Relaxed structures: PtCuAl3

One point defect at a time was put into PtCuAl3: Cu vacancy; Cu interstitial; Pt interstitial. The perfect cell has 30 atoms. Its lattice was held, and the atoms relaxed.

A neutral Cu vacancy in PtCuAl3 (P-3m1), 30-atom cell, relaxed in PBE (VASP):
{"group": "P31m", "cell": {"a": 7.345, "c": 10.143}, "sites": [["Al", "1a", 0, 0, 0.4367], ["Al", "1a", 0, 0, 0.9173], ["Al", "2b", "1/3", "2/3", 0.4309], ["Al", "2b", "1/3", "2/3", 0.9276], ["Al", "3c", 0, 0.3272, 0.5721], ["Al", "3c", 0, 0.332, 0.0723], ["Al", "3c", 0, 0.6675, 0.2387], ["Al", "3c", 0, 0.6783, 0.7586], ["Cu", "2b", "1/3", "2/3", 0.6705], ["Cu", "3c", 0, 0.3334, 0.3309], ["Pt", "1a", 0, 0, 0.1756], ["Pt", "2b", "1/3", "2/3", 0.1782], ["Pt", "3c", 0, 0.3401, 0.8227]]}

A neutral Cu interstitial in PtCuAl3 (P-3m1), 30-atom cell, relaxed in PBE (VASP):
{"group": "P-31m", "cell": {"a": 7.345, "c": 10.143}, "sites": [["Al", "2e", 0, 0, 0.2336], ["Al", "4h", "1/3", "2/3", 0.2369], ["Al", "6k", 0, 0.3334, 0.9264], ["Al", "6k", 0, 0.3422, 0.4281], ["Cu", "1b", 0, 0, 0.5], ["Cu", "6k", 0, 0.3292, 0.6699], ["Pt", "6k", 0, 0.3338, 0.1752]]}

A neutral Pt interstitial in PtCuAl3 (P-3m1), 30-atom cell, relaxed in PBE (VASP):
31
Lattice="6.3609 -3.6724 0 -6.3609 -3.6724 0 0 0 -10.1428" pbc="T T T"
Al -0.059 -4.923 -9.462
Al -2.184 -1.261 -9.45
Al 2.068 -1.262 -9.462
Pt -4.327 -2.498 -8.443
Pt -0.025 -2.502 -8.45
Pt 4.182 -2.443 -8.45
Al -2.181 -3.697 -7.753
Al 2.069 -3.713 -7.753
Al -0.071 -0.041 -7.837
Cu -0.07 -4.97 -6.864
Cu 2.022 -1.247 -6.864
Pt -2.162 -1.248 -6.782
Al -0.064 -2.578 -5.862
Al -4.282 -2.472 -5.853
Al 4.097 -2.439 -5.862
Cu -0.12 -0.069 -5.125
Al -0.069 -4.89 -4.403
Al 2.092 -1.287 -4.403
Al -2.275 -1.313 -4.33
Cu -4.336 -2.503 -3.399
Cu -0.065 -2.462 -3.407
Cu 4.196 -2.498 -3.407
Al -2.184 -3.708 -2.475
Al 2.058 -3.71 -2.475
Al -0.068 -0.039 -2.446
Pt -0.061 -4.931 -1.838
Pt -2.183 -1.26 -1.807
Pt 2.06 -1.26 -1.838
Al -4.308 -2.487 -0.809
Al -0.055 -2.482 -0.813
Al 4.184 -2.479 -0.813
